Relaxed structures: Cu2SnMoS6

One point defect at a time was put into Cu2SnMoS6: Mo-on-Cu antisite (6-fold site); Cu vacancy (3-fold site); Mo-on-Cu antisite (3-fold site). The perfect cell has 30 atoms. Its lattice was held, and the atoms relaxed.

A neutral Mo-on-Cu antisite (6-fold site) in Cu2SnMoS6 (R3), 30-atom cell, relaxed in PBE (VASP):
30
Lattice="-6.2704 0 0 3.1352 -5.4303 0 0 0 17.3077" pbc="T T T"
Mo -3.135 -1.81 0.093
S -3.979 -3.627 1.282
S -1.139 -1.633 1.282
S -4.287 -0.17 1.282
Mo 0 0 2.432
S 1.353 -5.35 4.228
S -2.174 -3.927 4.228
Cu 0 -3.62 4.235
S 0.822 -1.584 4.228
Sn -3.135 -1.81 5.401
Mo 0 0 6.113
S -4.122 -3.66 7.108
S -1.039 -1.74 7.108
S -4.244 -0.03 7.108
Cu 0 -3.62 8.194
Cu -3.135 -1.81 9.942
S 0.861 -5.19 10.009
S -1.79 -3.581 10.009
S 0.929 -2.09 10.009
Sn 0 0 11.13
Mo 0 -3.62 11.867
S -1.064 -5.345 12.885
S 2.026 -3.679 12.885
S -0.962 -1.836 12.885
Cu -3.135 -1.81 13.799
S -2.23 -3.407 15.746
S -4.971 -1.796 15.746
S -2.205 -0.228 15.746
Cu 0 0 15.66
Sn 0 -3.62 16.974

A neutral Cu vacancy (3-fold site) in Cu2SnMoS6 (R3), 30-atom cell, relaxed in PBE (VASP):
29
Lattice="-6.2704 0 0 3.1352 -5.4303 0 0 0 17.3077" pbc="T T T"
Mo -3.135 -1.81 0.343
S -0.954 -5.414 1.29
S 2.031 -3.55 1.29
S -1.077 -1.897 1.29
Cu 0 0 2.321
Cu 0 -3.62 4.099
S 1.355 -5.388 4.197
S -2.209 -3.91 4.197
S 0.853 -1.562 4.197
Sn -3.135 -1.81 5.313
Mo 0 0 6.077
S -4.103 -3.647 7.082
S -1.061 -1.729 7.082
S -4.242 -0.054 7.082
Cu 0 -3.62 8.142
S 0.862 -5.187 10.005
S -1.788 -3.584 10.005
S 0.926 -2.09 10.005
Cu -3.135 -1.81 9.973
Sn 0 0 11.142
Mo 0 -3.62 11.894
S -1.059 -5.342 12.898
S 2.021 -3.676 12.898
S -0.962 -1.842 12.898
Cu -3.135 -1.81 14.104
S -2.336 -3.374 15.799
S -4.889 -1.72 15.799
S -2.18 -0.336 15.799
Sn 0 -3.62 16.689

A neutral Mo-on-Cu antisite (3-fold site) in Cu2SnMoS6 (R3), 30-atom cell, relaxed in PBE (VASP):
30
Lattice="-6.2704 0 0 3.1352 -5.4303 0 0 0 17.3077" pbc="T T T"
Mo -3.135 -1.81 0.201
S -4.164 -3.517 1.295
S -1.143 -1.848 1.295
S -4.099 -0.066 1.295
Cu 0 0 2.283
S 1.354 -5.387 4.14
S -2.207 -3.909 4.14
Cu 0 -3.62 4.087
S 0.853 -1.565 4.14
Sn -3.135 -1.81 5.256
Mo 0 0 5.994
Cu 0 -3.62 6.932
S -4.055 -3.627 7.038
S -1.102 -1.698 7.038
S -4.249 -0.105 7.038
S 0.889 -5.231 10.355
S -1.84 -3.585 10.355
S 0.951 -2.045 10.355
Cu -3.135 -1.81 10.373
Sn 0 0 11.337
Mo 0 -3.62 11.982
S -1.042 -5.292 13.27
S 1.969 -3.687 13.27
S -0.927 -1.882 13.27
Cu -3.135 -1.81 14.036
Mo 0 0 14.454
S -2.311 -3.553 15.799
S -5.057 -1.653 15.799
S -2.038 -0.225 15.799
Sn 0 -3.62 16.987
